Computed properties of Cu3VS2Te2 (Cmm2)

The starting structure is a calculated one, made by putting other elements into a structure from the Materials Project or the Crystallography Open Database and relaxing it with the learned potential PET-OMat.

We optimised the atoms and lattice with plane-wave r2SCAN in our DFT code, keeping the symmetry. We then ran the hybrid HSE06 (our DFT code) on the result.

Computing times, on virtual CPUs of a shared AMD EPYC server
Method | k-points | One run
r2SCAN (our DFT code) | 5×5×5 | 46 s on 1 CPU
SCAN (VASP) | 5×5×5 | not given
mBEEF (VASP) | 5×5×5 | not given
M06 (VASP) | 3×3×3 | not given
HSE06 (our DFT code) | 3×3×3 | 61 s on 1 CPU
One run is the wall time to compute the 8-atom cell from scratch, at fixed geometry with those k-points, plus any analysis of its bands, orbitals and charges, which differs between methods.

Spin-orbit coupling is left out of the properties listed below, though the crystal holds Te. The formation energy's elemental references include the S8 molecule. For the thermal conductivity, force constants were fitted to randomly displaced supercells, with k-meshes of their own, for the phonons' Boltzmann equation with three-phonon, four-phonon and isotope scattering. The crystal is perfect, ordered and at its 0 K volume, and conduction and scattering by electrons are left out. With r2SCAN or PBEsol, half of about 90 measured crystals came within a fifth and nine in ten within a factor of 2, not counting the softest and most anharmonic, for which no value is given. A random alloy can conduct several times less than an ordered one, and tens of times less if its masses differ widely. A learned potential lacks long-range dipole forces, and is typically 10 to 25% from DFT.

data_Cu3VS2Te2
_symmetry_space_group_name_H-M 'Cmm2'
_symmetry_Int_Tables_number 35
_cell_length_a 7.799
_cell_length_b 8.202
_cell_length_c 5.619
_cell_angle_alpha 90
_cell_angle_beta 90
_cell_angle_gamma 90
loop_
_atom_site_label
_atom_site_fract_x
_atom_site_fract_y
_atom_site_fract_z
S1 0 0.2193 0.7458
V1 0 0 0.5188
Cu1 0 0 0.9998
Cu2 0.25 0.25 0.5372
Te1 0.268 0 0.2595

Band gap (eV): r2SCAN gives 0.69, HSE06 gives 1.28
Formation energy (eV/atom): r2SCAN gives −0.518
Volume per atom (Å³): r2SCAN gives 22.47
Mean lattice thermal conductivity at 300 K (W/(m K)): r2SCAN gives 7.83

In r2SCAN the gap is indirect; the valence edge is mainly Te p and Cu d; the conduction edge is mainly V d. M06 typically makes a semiconductor's gap 0.5 eV too wide. The hybrid M06 in the program VASP disagrees on the band gap, giving 1.93 eV.

At 0 K, r2SCAN finds no imaginary vibration at the zone centre.